Relaxed structures: Al4B4N7As

In Al4B4N7As, every As atom was replaced by P or Sb. Each began in the structure of Al4B4N7As, and the atoms and the lattice relaxed within its symmetry.

Al4B4N7As (Pmm2), unstable to distortion according to a learned potential, relaxed in rev-vdW-DF2 (VASP):
{"group": "Pmm2", "cell": {"a": 2.906, "b": 13.363, "c": 5.187}, "sites": [["Al", "1a", 0, 0, 0.1737], ["Al", "1c", 0.5, 0, 0.6704], ["Al", "2g", 0, 0.2613, 0.0561], ["As", "1b", 0, 0.5, 0.0477], ["B", "1b", 0, 0.5, 0.6692], ["B", "1d", 0.5, 0.5, 0.2745], ["B", "2h", 0.5, 0.2579, 0.5454], ["N", "1a", 0, 0, 0.5007], ["N", "1c", 0.5, 0, 0], ["N", "1d", 0.5, 0.5, 0.5513], ["N", "2g", 0, 0.2597, 0.6904], ["N", "2h", 0.5, 0.257, 0.2643]]}

Al4B4N7P (Pmm2), unstable to distortion according to a learned potential, relaxed in rev-vdW-DF2 (VASP):
{"group": "Pmm2", "cell": {"a": 2.888, "b": 13.178, "c": 5.149}, "sites": [["Al", "1a", 0, 0, 0.1749], ["Al", "1c", 0.5, 0, 0.6718], ["Al", "2g", 0, 0.2659, 0.0569], ["B", "1b", 0, 0.5, 0.6732], ["B", "1d", 0.5, 0.5, 0.2615], ["B", "2h", 0.5, 0.2615, 0.5472], ["N", "1a", 0, 0, 0.5021], ["N", "1c", 0.5, 0, 0.0014], ["N", "1d", 0.5, 0.5, 0.5461], ["N", "2g", 0, 0.2636, 0.6915], ["N", "2h", 0.5, 0.2604, 0.2653], ["P", "1b", 0, 0.5, 0.0476]]}

Al4B4N7Sb (Pmm2), unstable to distortion according to a learned potential, relaxed in rev-vdW-DF2 (VASP):
{"group": "Pmm2", "cell": {"a": 2.919, "b": 13.45, "c": 5.309}, "sites": [["Al", "1a", 0, 0, 0.1081], ["Al", "1c", 0.5, 0, 0.604], ["Al", "2g", 0, 0.256, 0.986], ["B", "1b", 0, 0.5, 0.8631], ["B", "1d", 0.5, 0.5, 0.5049], ["B", "2h", 0.5, 0.2542, 0.4735], ["N", "1a", 0, 0, 0.4321], ["N", "1c", 0.5, 0, 0.9312], ["N", "1d", 0.5, 0.5, 0.7641], ["N", "2g", 0, 0.2559, 0.6195], ["N", "2h", 0.5, 0.2521, 0.1946], ["Sb", "1b", 0, 0.5, 0.2454]]}
